Relaxed structures: Al4AsSb3

Biaxial strain was applied to Al4AsSb3 in the (001) plane. Positive strain is tensile. The atoms and the rest of the lattice relaxed, so that the only stress is the imposed one.

Al4AsSb3 (I-42m), relaxed in SCAN (VASP):
{"group": "I-42m", "cell": {"a": 6.047, "c": 12.077}, "sites": [["Al", "8i", 0.2364, 0.2364, 0.6201], ["As", "2b", 0, 0, 0.5], ["Sb", "2a", 0, 0, 0], ["Sb", "4d", 0, 0.5, 0.25]]}

Al4AsSb3 (I-42m), -2.4% biaxial strain in the (001) plane, relaxed in PBEsol (VASP):
{"group": "I-42m", "cell": {"a": 5.902, "c": 12.362}, "sites": [["Al", "8i", 0.2362, 0.2362, 0.6202], ["As", "2b", 0, 0, 0.5], ["Sb", "2a", 0, 0, 0], ["Sb", "4d", 0, 0.5, 0.25]]}

Al4AsSb3 (I-42m), -2.4% biaxial strain in the (001) plane, relaxed in SCAN (VASP):
{"group": "I-42m", "cell": {"a": 5.902, "c": 12.35}, "sites": [["Al", "8i", 0.2361, 0.2361, 0.6201], ["As", "2b", 0, 0, 0.5], ["Sb", "2a", 0, 0, 0], ["Sb", "4d", 0, 0.5, 0.25]]}

Al4AsSb3 (I-42m), -1.2% biaxial strain in the (001) plane, relaxed in PBEsol (VASP):
{"group": "I-42m", "cell": {"a": 5.975, "c": 12.22}, "sites": [["Al", "8i", 0.2364, 0.2364, 0.6202], ["As", "2b", 0, 0, 0.5], ["Sb", "2a", 0, 0, 0], ["Sb", "4d", 0, 0.5, 0.25]]}

Al4AsSb3 (I-42m), -1.2% biaxial strain in the (001) plane, relaxed in SCAN (VASP):
{"group": "I-42m", "cell": {"a": 5.975, "c": 12.215}, "sites": [["Al", "8i", 0.2362, 0.2362, 0.6201], ["As", "2b", 0, 0, 0.5], ["Sb", "2a", 0, 0, 0], ["Sb", "4d", 0, 0.5, 0.25]]}

Al4AsSb3 (I-42m), +1.2% biaxial strain in the (001) plane, relaxed in PBEsol (VASP):
{"group": "I-42m", "cell": {"a": 6.12, "c": 11.926}, "sites": [["Al", "8i", 0.2366, 0.2366, 0.6201], ["As", "2b", 0, 0, 0.5], ["Sb", "2a", 0, 0, 0], ["Sb", "4d", 0, 0.5, 0.25]]}

Al4AsSb3 (I-42m), +1.2% biaxial strain in the (001) plane, relaxed in SCAN (VASP):
{"group": "I-42m", "cell": {"a": 6.12, "c": 11.936}, "sites": [["Al", "8i", 0.2365, 0.2365, 0.6201], ["As", "2b", 0, 0, 0.5], ["Sb", "2a", 0, 0, 0], ["Sb", "4d", 0, 0.5, 0.25]]}

Al4AsSb3 (I-42m), +2.4% biaxial strain in the (001) plane, relaxed in PBEsol (VASP):
{"group": "I-42m", "cell": {"a": 6.192, "c": 11.772}, "sites": [["Al", "8i", 0.2367, 0.2367, 0.6201], ["As", "2b", 0, 0, 0.5], ["Sb", "2a", 0, 0, 0], ["Sb", "4d", 0, 0.5, 0.25]]}

Al4AsSb3 (I-42m), +2.4% biaxial strain in the (001) plane, relaxed in SCAN (VASP):
{"group": "I-42m", "cell": {"a": 6.193, "c": 11.792}, "sites": [["Al", "8i", 0.2366, 0.2366, 0.6201], ["As", "2b", 0, 0, 0.5], ["Sb", "2a", 0, 0, 0], ["Sb", "4d", 0, 0.5, 0.25]]}

Al4AsSb3 (I-42m), +2.4% biaxial strain in the (001) plane, other dimensions held, relaxed in PBEsol (VASP):
{"group": "I-42m", "cell": {"a": 6.192, "c": 12.075}, "sites": [["Al", "8i", 0.2368, 0.2368, 0.6202], ["As", "2b", 0, 0, 0.5], ["Sb", "2a", 0, 0, 0], ["Sb", "4d", 0, 0.5, 0.25]]}

Al4AsSb3 (I-42m), +2.4% biaxial strain in the (001) plane, other dimensions held, relaxed in SCAN (VASP):
{"group": "I-42m", "cell": {"a": 6.193, "c": 12.078}, "sites": [["Al", "8i", 0.2366, 0.2366, 0.6202], ["As", "2b", 0, 0, 0.5], ["Sb", "2a", 0, 0, 0], ["Sb", "4d", 0, 0.5, 0.25]]}
